Relaxed structures: Mn2STe

In Mn2STe, every Mn atom was replaced by Fe, Ni or Cu. Each began in the structure of Mn2STe, and the atoms and the lattice relaxed within its symmetry.

Mn2STe (Cm), spin-polarized, relaxed in PBEsol (VASP):
{"group": "Cm", "cell": {"a": 6.857, "b": 4.022, "c": 6.42, "beta": 104.28}, "sites": [["Mn", "2a", 0.0009, 0.5, 0.4214], ["Mn", "2a", 0.485, 0.5, 0.0602], ["S", "2a", 0.1619, 0, 0.408], ["Te", "2a", 0.1022, 0.5, 0.8603]]}

Mn2STe (started in Cm), spin-polarized, relaxed in optB88-vdW (SIESTA):
{"group": "Pm", "cell": {"a": 6.833, "b": 4.103, "c": 6.998, "beta": 105.48}, "sites": [["Mn", "1a", 0.5553, 0, 0.4968], ["Mn", "1a", 0.9493, 0, 0.0106], ["Mn", "1b", 0.5553, 0.5, 0.9968], ["Mn", "1b", 0.9492, 0.5, 0.5105], ["S", "1a", 0.6054, 0, 0.8469], ["S", "1b", 0.6053, 0.5, 0.3469], ["Te", "1a", 0.1401, 0, 0.3958], ["Te", "1b", 0.1401, 0.5, 0.8957]]}

Ni2STe (Cm), relaxed in optB88-vdW (SIESTA):
{"group": "Cm", "cell": {"a": 6.991, "b": 3.546, "c": 5.925, "beta": 103.55}, "sites": [["Ni", "2a", 0.0052, 0.5, 0.4158], ["Ni", "2a", 0.4571, 0.5, 0.0814], ["S", "2a", 0.1904, 0, 0.3894], ["Te", "2a", 0.0973, 0.5, 0.8633]]}

Cu2STe (Cm), relaxed in optB88-vdW (SIESTA):
{"group": "Cm", "cell": {"a": 6.549, "b": 3.888, "c": 7.051, "beta": 106.53}, "sites": [["Cu", "2a", 0.0093, 0.5, 0.5385], ["Cu", "2a", 0.4845, 0.5, 0.947], ["S", "2a", 0.3725, 0.5, 0.6188], ["Te", "2a", 0.3836, 0, 0.1456]]}

Cu2STe (Cm), held on the lattice of Mn2STe, relaxed in PBEsol (VASP):
{"group": "Cm", "cell": {"a": 6.858, "b": 4.022, "c": 6.419, "beta": 104.29}, "sites": [["Cu", "2a", 0.003, 0, 0.9576], ["Cu", "2a", 0.0057, 0.5, 0.5484], ["S", "2a", 0.3618, 0.5, 0.6107], ["Te", "2a", 0.3795, 0, 0.1334]]}

Cu2STe (Cm), held on the lattice of Mn2STe, relaxed in optB88-vdW (SIESTA):
{"group": "Cm", "cell": {"a": 6.997, "b": 4.103, "c": 6.833, "beta": 105.47}, "sites": [["Cu", "2a", 0.009, 0.5, 0.5468], ["Cu", "2a", 0.4956, 0.5, 0.9536], ["S", "2a", 0.3661, 0.5, 0.6143], ["Te", "2a", 0.3792, 0, 0.1353]]}
